Relaxed structures: NbWB2

In NbWB2, every Nb atom was replaced by Cr or Hf. Each began in the structure of NbWB2, and the atoms and the lattice relaxed within its symmetry.

CrWB2 (Amm2), relaxed in LDA (Quantum ESPRESSO):
{"group": "Amm2", "cell": {"a": 2.972, "b": 3.026, "c": 8.1}, "sites": [["B", "2a", 0, 0, 0.4345], ["B", "2b", 0.5, 0, 0.5574], ["Cr", "2b", 0.5, 0, 0.8588], ["W", "2a", 0, 0, 0.1493]]}

HfWB2 (Amm2), relaxed in LDA (Quantum ESPRESSO):
{"group": "Amm2", "cell": {"a": 3.126, "b": 3.235, "c": 8.724}, "sites": [["B", "2a", 0, 0, 0.449], ["B", "2b", 0.5, 0, 0.56], ["Hf", "2b", 0.5, 0, 0.8503], ["W", "2a", 0, 0, 0.1407]]}

CrWB2 (Amm2), held on the lattice of NbWB2, relaxed in LDA (Quantum ESPRESSO):
{"group": "Amm2", "cell": {"a": 3.091, "b": 3.196, "c": 8.51}, "sites": [["B", "2a", 0, 0, 0.436], ["B", "2b", 0.5, 0, 0.5567], ["Cr", "2b", 0.5, 0, 0.8616], ["W", "2a", 0, 0, 0.1457]]}

CrWB2 (Amm2), held on the lattice of NbWB2, relaxed in PBEsol (VASP):
{"group": "Amm2", "cell": {"a": 3.111, "b": 3.215, "c": 8.551}, "sites": [["B", "2a", 0, 0, 0.4358], ["B", "2b", 0.5, 0, 0.5575], ["Cr", "2b", 0.5, 0, 0.8614], ["W", "2a", 0, 0, 0.1453]]}
